Relaxed structures: YAl3B4O12

In YAl3B4O12 at 16 GPa, every Al atom was replaced by Fe, Ga or In. Each began in the structure of YAl3B4O12, and the atoms and the lattice relaxed at 16 GPa within its symmetry.

YFe3B4O12 (R32), at 16 GPa, spin-polarized, relaxed in HSE06 (VASP):
{"group": "R32", "cell": {"a": 9.395, "c": 7.214}, "sites": [["B", "3b", 0, 0, 0.5], ["B", "9e", 0, 0.5522, 0.5], ["Fe", "9d", 0, 0.4506, 0], ["O", "9e", 0, 0.144, 0.5], ["O", "9e", 0, 0.4085, 0.5], ["O", "18f", 0.0257, 0.8147, 0.1798], ["Y", "3a", 0, 0, 0]]}

YFe3B4O12 (R32), at 16 GPa, spin-polarized, relaxed in PBEsol (VASP):
{"group": "R32", "cell": {"a": 9.424, "c": 7.125}, "sites": [["B", "3b", 0, 0, 0.5], ["B", "9e", 0, 0.5519, 0.5], ["Fe", "9d", 0, 0.4512, 0], ["O", "9e", 0, 0.1442, 0.5], ["O", "9e", 0, 0.4082, 0.5], ["O", "18f", 0.0259, 0.8152, 0.1797], ["Y", "3a", 0, 0, 0]]}

YFe3B4O12 (R32), at 16 GPa, spin-polarized, relaxed in r2SCAN (VASP):
{"group": "R32", "cell": {"a": 9.416, "c": 7.183}, "sites": [["B", "3b", 0, 0, 0.5], ["B", "9e", 0, 0.5527, 0.5], ["Fe", "9d", 0, 0.4501, 0], ["O", "9e", 0, 0.144, 0.5], ["O", "9e", 0, 0.4091, 0.5], ["O", "18f", 0.0263, 0.8146, 0.1801], ["Y", "3a", 0, 0, 0]]}

YGa3B4O12 (R32), at 16 GPa, relaxed in HSE06 (VASP):
{"group": "R32", "cell": {"a": 9.303, "c": 7.141}, "sites": [["B", "3b", 0, 0, 0.5], ["B", "9e", 0, 0.554, 0.5], ["Ga", "9d", 0, 0.449, 0], ["O", "9e", 0, 0.1458, 0.5], ["O", "9e", 0, 0.4086, 0.5], ["O", "18f", 0.0284, 0.8158, 0.1818], ["Y", "3a", 0, 0, 0]]}

YGa3B4O12 (R32), at 16 GPa, relaxed in PBEsol (VASP):
{"group": "R32", "cell": {"a": 9.328, "c": 7.087}, "sites": [["B", "3b", 0, 0, 0.5], ["B", "9e", 0, 0.5537, 0.5], ["Ga", "9d", 0, 0.4496, 0], ["O", "9e", 0, 0.146, 0.5], ["O", "9e", 0, 0.408, 0.5], ["O", "18f", 0.0282, 0.8164, 0.1818], ["Y", "3a", 0, 0, 0]]}

YGa3B4O12 (R32), at 16 GPa, relaxed in r2SCAN (VASP):
{"group": "R32", "cell": {"a": 9.323, "c": 7.128}, "sites": [["B", "3b", 0, 0, 0.5], ["B", "9e", 0, 0.5543, 0.5], ["Ga", "9d", 0, 0.4486, 0], ["O", "9e", 0, 0.1458, 0.5], ["O", "9e", 0, 0.4088, 0.5], ["O", "18f", 0.0286, 0.8157, 0.1821], ["Y", "3a", 0, 0, 0]]}

YIn3B4O12 (R32), at 16 GPa, relaxed in HSE06 (VASP):
{"group": "R32", "cell": {"a": 9.683, "c": 7.609}, "sites": [["B", "3b", 0, 0, 0.5], ["B", "9e", 0, 0.5414, 0.5], ["In", "9d", 0, 0.4629, 0], ["O", "9e", 0, 0.1389, 0.5], ["O", "9e", 0, 0.4028, 0.5], ["O", "18f", 0.0112, 0.8114, 0.1716], ["Y", "3a", 0, 0, 0]]}

YIn3B4O12 (R32), at 16 GPa, relaxed in PBEsol (VASP):
{"group": "R32", "cell": {"a": 9.715, "c": 7.524}, "sites": [["B", "3b", 0, 0, 0.5], ["B", "9e", 0, 0.5401, 0.5], ["In", "9d", 0, 0.4645, 0], ["O", "9e", 0, 0.1391, 0.5], ["O", "9e", 0, 0.4015, 0.5], ["O", "18f", 0.01, 0.812, 0.1718], ["Y", "3a", 0, 0, 0]]}

YIn3B4O12 (R32), at 16 GPa, relaxed in r2SCAN (VASP):
{"group": "R32", "cell": {"a": 9.711, "c": 7.586}, "sites": [["B", "3b", 0, 0, 0.5], ["B", "9e", 0, 0.5413, 0.5], ["In", "9d", 0, 0.463, 0], ["O", "9e", 0, 0.1388, 0.5], ["O", "9e", 0, 0.4029, 0.5], ["O", "18f", 0.0111, 0.8113, 0.1719], ["Y", "3a", 0, 0, 0]]}
